Computed properties of Ti2Co4IrPt (P4/mmm)

Ti2Co4IrPt was modelled from TiCo2Pt (P4/mmm) by making a 1 + 1 superlattice of Pt and Ir (001) planes.

Method
The geometry is from PBEsol (Quantum ESPRESSO, 45 Ry cutoff) under symmetry constraints. Single-point runs followed with the hybrid HSE06 (VASP). Values from the machine-learned potential PET-OMat-S and r2SCAN (VASP) follow a separate relaxation.

Computing times, on virtual CPUs of a shared Intel Xeon server
Method | k-points | One run
PBEsol (Quantum ESPRESSO) | 10×10×5 | 1.9 min on 8 CPUs
r2SCAN (VASP) | 10×10×5 | not given
HSE06 (VASP) | 8×8×4 | not given
RPA@PBEsol (VASP) | n/a | not given
PET-OMat-S | n/a | under 1 s on 1 CPU
PBEsol+DMFT (w2dynamics) | 14×14×6 | not given
One run is the wall time to compute the 8-atom cell from scratch, at fixed geometry with those k-points, plus any analysis of its bands, orbitals and charges, which differs between methods. HSE06 (VASP) takes its exact exchange from every second k-point along each axis. The RPA's time for a cell covers about twenty starts of its program, on the primitive cell and several k-meshes, which count as one run. DMFT's k-points and times are for primitive cells, which can have fewer atoms, and one run covers its bands and all the iterations of its loop.

The properties listed below are for a state with no moment on Co. HSE06 tends to make a metal's bands too wide and its moments too large, so a GGA is often nearer to measurement. The density of states is a broadened average over interpolated bands, and can be 20% or more from the value at the Fermi level itself.

Properties
Property | PBEsol | HSE06 | PET-OMat-S | r2SCAN
Formation energy (eV/atom) | −0.478 | n/a | −0.483 | −0.391
Volume per atom (Å³) | 12.14 | n/a | 12.63 | 12.37
Bulk modulus (GPa) | n/a | n/a | 202 | n/a
Density of states within 0.4 eV of E_F (states/eV per atom) | 1.07 | 0.36 | n/a | 0.95

It has no band gap in PBEsol, and the states at the Fermi level are mainly Co d. It has none in HSE06 either. Dynamical mean-field theory (PBEsol+DMFT in w2dynamics; U = 7.3 eV and J = 0.88 eV on Co d; U = 3.7 eV and J = 0.57 eV on Ti d) describes the paramagnet at 600 K. Such results depend on U and J. The paramagnet is a Fermi liquid. It has a mass enhancement of 1.5 and no large unscreened d moment.

Stability
At 0 K, PET-OMat-S finds no imaginary vibration in a supercell of 32 atoms. The RPA's numerical error is about 5 meV per atom in a crystal with a clear gap and 15 in one without (40 in a magnetic metal), or at times three times that, so it doesn't resolve smaller differences. Its formation energies count from magnetic elements whose own energies can be 0.1 to 0.2 eV per atom off. In RPA@PBEsol (VASP), at the PBEsol geometry and so with some strain energy, this crystal's formation energy from the elements is −0.405 eV/atom.

Structure
{"space_group": "P4/mmm (No. 123)", "abc_angstrom": [3.667, 3.667, 7.223], "angles": [90, 90, 90], "sites": [["Ti", "1a", 0, 0, 0], ["Ti", "1b", 0, 0, 0.5], ["Co", "4i", 0, 0.5, 0.2485], ["Ir", "1c", 0.5, 0.5, 0], ["Pt", "1d", 0.5, 0.5, 0.5]]}